Relaxed structures: Co5Ni3SiGe3

In Co5Ni3SiGe3, every Ni atom was replaced by Pd or Pt. Each began in the structure of Co5Ni3SiGe3, and the atoms and the lattice relaxed within its symmetry.

Co5Pd3SiGe3 (P3m1), held on the lattice of Co5Ni3SiGe3, spin-polarized, relaxed in PBEsol (VASP):
{"group": "P3m1", "cell": {"a": 3.928, "c": 9.919}, "sites": [["Co", "1a", 0, 0, 0.1109], ["Co", "1a", 0, 0, 0.6363], ["Co", "1b", "1/3", "2/3", 0.5131], ["Co", "1b", "1/3", "2/3", 0.7451], ["Co", "1c", "2/3", "1/3", 0.8659], ["Ge", "1a", 0, 0, 0.4037], ["Ge", "1c", "2/3", "1/3", 0.1142], ["Ge", "1c", "2/3", "1/3", 0.6341], ["Pd", "1b", "1/3", "2/3", 0.2464], ["Pd", "1b", "1/3", "2/3", 0.986], ["Pd", "1c", "2/3", "1/3", 0.3771], ["Si", "1a", 0, 0, 0.8674]]}
